Relaxed structures: Hf2ZrTiO8

In Hf2ZrTiO8, one O atom in 16 (next to 2 Hf and 1 Ti) was replaced by N or P. All runs used one cell of 24 atoms, in which the atoms and the lattice relaxed.

Hf2ZrTiO8 (P-4m2), relaxed in LDA (Quantum ESPRESSO):
{"group": "P-4m2", "cell": {"a": 3.909, "c": 10.237}, "sites": [["Hf", "2g", 0, 0.5, 0.7619], ["O", "2e", 0, 0, 0.1895], ["O", "2f", 0.5, 0.5, 0.2902], ["O", "2g", 0, 0.5, 0.5544], ["O", "2g", 0, 0.5, 0.9676], ["Ti", "1a", 0, 0, 0], ["Zr", "1c", 0.5, 0.5, 0.5]]}

N substituting for O (next to 2 Hf and 1 Ti) in Hf2ZrTiO8 (P-4m2), 1 in 16, spin-polarized, relaxed in LDA (Quantum ESPRESSO):
24
Lattice="3.9081 -3.9466 0 3.9081 3.9466 0 -3.9081 0 10.2046" pbc="T T T"
Ti 0 0 0.019
O 3.908 -1.956 0.313
O 3.908 1.956 0.313
O 3.908 0 1.91
N 0 0 1.981
Hf 3.908 -1.936 2.434
Hf 3.908 1.936 2.434
O 1.954 -1.973 2.955
O 1.954 1.973 2.955
O 3.908 -1.885 4.563
O 3.908 1.885 4.563
Zr 1.954 -1.973 5.123
Zr 1.954 1.973 5.123
O -1.889 0 5.651
O 1.889 0 5.651
O 1.954 -1.973 7.248
O 1.954 1.973 7.248
Hf -1.959 0 7.764
Hf 1.959 0 7.764
O 3.908 0 8.229
O 0 0 8.261
O -1.962 0 9.881
O 1.962 0 9.881
Ti 0 0 10.19

P substituting for O (next to 2 Hf and 1 Ti) in Hf2ZrTiO8 (P-4m2), 1 in 16, spin-polarized, relaxed in LDA (Quantum ESPRESSO):
24
Lattice="3.89 -4.1384 0 3.89 4.1384 0 -3.89 0 10.071" pbc="T T T"
Ti 0 0 0.052
O 3.89 -2.086 0.31
O 3.89 2.086 0.31
O 3.89 0 1.755
Hf 3.89 -1.817 2.4
Hf 3.89 1.817 2.4
P 0 0 2.51
O 1.945 -2.069 2.902
O 1.945 2.069 2.902
O 3.89 -1.749 4.547
O 3.89 1.749 4.547
Zr 1.945 -2.069 5.081
Zr 1.945 2.069 5.081
O -1.795 0 5.525
O 1.795 0 5.525
O 1.945 -2.069 7.158
O 1.945 2.069 7.158
Hf -1.964 0 7.584
Hf 1.964 0 7.584
O 0 0 8.051
O 3.89 0 8.094
O -1.935 0 9.714
O 1.935 0 9.714
Ti 0 0 9.95
